Computed properties of YScAgIn (F-43m)

The starting structure is a calculated one from the Alexandria database (agm001317247).

Structure relaxed by r2SCAN in our DFT code. Relaxed separately: PBEsol (our DFT code).

Computing times, on virtual CPUs of a shared AMD EPYC server
Method | k-points | One run
r2SCAN (our DFT code) | 10×10×10 | 38 s on 1 CPU
PBEsol (our DFT code) | 10×10×10 | 23 s on 1 CPU
TPSS (VASP) | 10×10×10 | not given
MGGAC (VASP) | 10×10×10 | not given
HSE06 (our DFT code) | 8×8×8 | 50 s on 4 CPUs
One run is the wall time to compute the 4-atom cell from scratch, at fixed geometry with those k-points, plus any analysis of its bands, orbitals and charges, which differs between methods.

The plasma energy is the unscreened one, from the bands' slopes on the Fermi surface, which was sampled on a fine grid of its own, and not on the k-mesh. It is not the plasmon's energy, which is shifted by transitions between bands. Among metals that have been measured, Drude fits to optical data mostly come within 10% of such values for simple and noble metals. They are up to about 40% lower for transition metals and their compounds, and lower still for strongly correlated ones. The resistivity is only the part that phonons cause in a perfect, ordered crystal, by the Boltzmann equation with harmonic phonons and no thermal expansion. ABINIT's is scaled to our DFT code's PBEsol plasma energy. In tests, half of 74 compounds measured 1.1 to 2 times r2SCAN's value, or 1.2 to 2.1 times PBEsol's, in part from their defects. A quarter measured more, carbides often several times as much, and a few about a third less than was computed. The k-mesh alone can make changes of about 3% in the density of states, so its trend here is hardly resolved.

Property | Method and value
Formation energy (eV/atom) | r2SCAN gives −0.465, PBEsol gives −0.425
Volume per atom (Å³) | r2SCAN gives 23.37, PBEsol gives 22.61
Resistivity from phonons at 300 K (mean over directions), in μΩ cm | r2SCAN gives 50.5, PBEsol gives 71.0
Drude plasma energy (mean over directions), in eV | r2SCAN gives 2.94, PBEsol gives 2.77

It has no band gap in r2SCAN, and the states at the Fermi level are mainly Sc d and Y d. It has none in HSE06 either.

At 0 K, r2SCAN finds no imaginary vibration in a supercell of 32 atoms.

The crystal is cubic (F-43m). Its primitive cell in POSCAR format:
YScAgIn
1.0
0 3.6024 3.6024
3.6024 0 3.6024
3.6024 3.6024 0
Sc Y Ag In
1 1 1 1
Direct
0.5 0.5 0.5
0 0 0
0.75 0.75 0.75
0.25 0.25 0.25